Relaxed structures: YAlO3

In YAlO3, every Y atom was replaced by Ga, In or La. Each began in the structure of YAlO3, and the atoms and the lattice relaxed within its symmetry.

YAlO3 (Pm-3m), unstable to distortion according to a learned potential, relaxed in PBE (VASP):
{"group": "Pm-3m", "cell": {"a": 3.713}, "sites": [["Al", "1a", 0, 0, 0], ["O", "3d", 0, 0, 0.5], ["Y", "1b", 0.5, 0.5, 0.5]]}

GaAlO3 (Pm-3m), unstable to distortion according to a learned potential, relaxed in PBE (VASP):
{"group": "Pm-3m", "cell": {"a": 3.677}, "sites": [["Al", "1a", 0, 0, 0], ["Ga", "1b", 0.5, 0.5, 0.5], ["O", "3d", 0, 0, 0.5]]}

InAlO3 (Pm-3m), unstable to distortion according to a learned potential, relaxed in PBE (VASP):
{"group": "Pm-3m", "cell": {"a": 3.717}, "sites": [["Al", "1a", 0, 0, 0], ["In", "1b", 0.5, 0.5, 0.5], ["O", "3d", 0, 0, 0.5]]}

LaAlO3 (Pm-3m), held on the lattice of YAlO3, relaxed in PBE (VASP):
{"group": "Pm-3m", "cell": {"a": 3.713}, "sites": [["Al", "1a", 0, 0, 0], ["La", "1b", 0.5, 0.5, 0.5], ["O", "3d", 0, 0, 0.5]]}
